Orthorhombic Zr4Zn6AlSn5 from first principles

Zr4Zn6AlSn5 was built from Zr2Zn3Al3 (Pmmm) by replacing 83.3% of the Al by Sn in an ordered pattern.

Method
The geometry is from r2SCAN (VASP, 450 eV cutoff) under symmetry constraints. Values from PBEsol (VASP) and the machine-learned potential SevenNet-l3i5 follow a separate relaxation.

Computing times, on virtual CPUs of a shared Intel Xeon server
Method | k-points | One run
r2SCAN (VASP) | 5×5×5 | 3.4 min on 12 CPUs
PBEsol (VASP) | 5×5×5 | 2.6 min on 4 CPUs
OFR2 (VASP) | 5×5×5 | 2.5 min on 8 CPUs
SevenNet-l3i5 | n/a | under 1 s on 1 CPU
One run is the wall time to compute the 16-atom cell from scratch, at fixed geometry with those k-points, plus any analysis of its bands, orbitals and charges, which differs between methods.

The density of states is a broadened average over interpolated bands, and can be 20% or more from the value at the Fermi level itself.

Structure
The crystal is orthorhombic (Fmmm). Its primitive cell in POSCAR format:
Zr4Zn6AlSn5
1.0
-4.2362 0 -4.3118
4.2362 0 -4.3118
0 -8.3478 4.3118
Sn Al Zn Zr
5 1 6 4
Direct
0.7561 0.7561 0.0122
0.2439 0.2439 0.9878
0 0 0.5
0.5 0 0.5
0 0.5 0.5
0.5 0.5 0.5
0.25 0.75 0
0.75 0.25 0
0.1241 0.6164 0.2405
0.6164 0.1241 0.2405
0.3836 0.8759 0.7595
0.8759 0.3836 0.7595
0.136 0.136 0.2502
0.6142 0.6142 0.2502
0.3858 0.3858 0.7498
0.864 0.864 0.7498

Properties
Property | Method and value
Formation energy (eV/atom) | r2SCAN gives −0.271, PBEsol gives −0.319, SevenNet-l3i5 gives −0.316
Volume per atom (Å³) | r2SCAN gives 19.06, PBEsol gives 18.64, SevenNet-l3i5 gives 19.38
Bulk modulus (GPa) | SevenNet-l3i5 gives 77
Density of states within 0.4 eV of E_F (states/eV per atom) | r2SCAN gives 0.41, PBEsol gives 0.43

It has no band gap in r2SCAN.

Stability
At 0 K, SevenNet-l3i5 finds no imaginary vibration in a supercell of 64 atoms. Its r2SCAN energy of mixing from Zr2Zn3Al3 and Zr2Zn3Sn3 in the Pmmm structure is −3 meV/atom.